Trigonal La3O8 from first principles

This crystal was built from U3O8 (P-31m) by replacing U by La.

PBEsol: plane-wave DFT (our DFT code), gave the structure
HSE06: hybrid DFT (our DFT code), at the PBEsol geometry
MACE-MPA-0: machine-learned potential, relaxed for itself
r2SCAN: meta-GGA DFT (VASP), relaxed for itself

Computing times, on virtual CPUs of a shared AMD EPYC server
Method | k-points | One run
PBEsol (our DFT code) | 6×6×8 | 36 s on 1 CPU
TM (VASP) | 6×6×8 | not given
r2SCAN (VASP) | 6×6×8 | not given
HSE06 (our DFT code) | 6×6×8 | 7.7 min on 8 CPUs
MACE-MPA-0 | n/a | under 1 s on 1 CPU
One run is the wall time to compute the 11-atom cell from scratch, at fixed geometry with those k-points, plus any analysis of its bands, orbitals and charges, which differs between methods.

A machine-learned potential finds that this structure, once disturbed, distorts and gains at least 546 meV per atom. HSE06 tends to make a metal's bands too wide and its moments too large, so a GGA is often nearer to measurement. The density of states is a broadened average over interpolated bands, and can be 20% or more from the value at the Fermi level itself.

The crystal is trigonal (P-31m). Its primitive cell in POSCAR format:
La3O8
1.0
6.6937 0 0
-3.3468 5.7969 0
0 0 4.7233
O La
8 3
Direct
0.3196 0 0.1961
0 0.3196 0.1961
0.6804 0.6804 0.1961
0.6804 0 0.8039
0 0.6804 0.8039
0.3196 0.3196 0.8039
0.3333 0.6667 0.5
0.6667 0.3333 0.5
0 0 0
0.3333 0.6667 0
0.6667 0.3333 0

Method | Formation energy (eV/atom) | Volume per atom (Å³) | Density of states within 0.4 eV of E_F (states/eV per atom)
PBEsol | −1.449 | 16.66 | 1.63
HSE06 | n/a | n/a | 0.80
MACE-MPA-0 | −1.792 | 17.77 | n/a
r2SCAN | −1.552 | 17.18 | 1.55

It has no band gap in PBEsol, and the states at the Fermi level are mainly O p. It has none in HSE06 either.

At 0 K, PBEsol finds it unstable, with imaginary vibration at the zone centre (down to 197i cm⁻¹).